Relaxed structures: Cd2HgS3

In Cd2HgS3, one S atom in 18 (site 3 of 6) was replaced by P or Se. All runs used one cell of 36 atoms, in which the atoms and the lattice relaxed.

P substituting for S (site 3 of 6) in Cd2HgS3 (P3m1), 1 in 18, relaxed in PBEsol (VASP):
{"group": "P31m", "cell": {"a": 7.158, "c": 20.299}, "sites": [["Cd", "1a", 0, 0, 0.167], ["Cd", "2b", "1/3", "2/3", 0.1678], ["Cd", "3c", 0, 0.3303, 0.3332], ["Cd", "3c", 0, 0.6662, 0.002], ["Cd", "3c", 0, 0.6676, 0.4995], ["Hg", "1a", 0, 0, 0.6543], ["Hg", "2b", "1/3", "2/3", 0.6669], ["Hg", "3c", 0, 0.3331, 0.8337], ["P", "1a", 0, 0, 0.5358], ["S", "1a", 0, 0, 0.0425], ["S", "2b", "1/3", "2/3", 0.0431], ["S", "2b", "1/3", "2/3", 0.5412], ["S", "3c", 0, 0.3295, 0.7095], ["S", "3c", 0, 0.3327, 0.2083], ["S", "3c", 0, 0.6635, 0.3737], ["S", "3c", 0, 0.6665, 0.8776]]}

Se substituting for S (site 3 of 6) in Cd2HgS3 (P3m1), 1 in 18, relaxed in PBEsol (VASP):
{"group": "P31m", "cell": {"a": 7.187, "c": 20.3}, "sites": [["Cd", "1a", 0, 0, 0.1667], ["Cd", "2b", "1/3", "2/3", 0.1669], ["Cd", "3c", 0, 0.3324, 0.3319], ["Cd", "3c", 0, 0.6565, 0.497], ["Cd", "3c", 0, 0.6666, 0.0019], ["Hg", "1a", 0, 0, 0.6703], ["Hg", "2b", "1/3", "2/3", 0.666], ["Hg", "3c", 0, 0.3352, 0.8352], ["S", "1a", 0, 0, 0.0422], ["S", "2b", "1/3", "2/3", 0.0423], ["S", "2b", "1/3", "2/3", 0.5403], ["S", "3c", 0, 0.3331, 0.2074], ["S", "3c", 0, 0.3356, 0.7099], ["S", "3c", 0, 0.6654, 0.3725], ["S", "3c", 0, 0.6679, 0.8774], ["Se", "1a", 0, 0, 0.54]]}
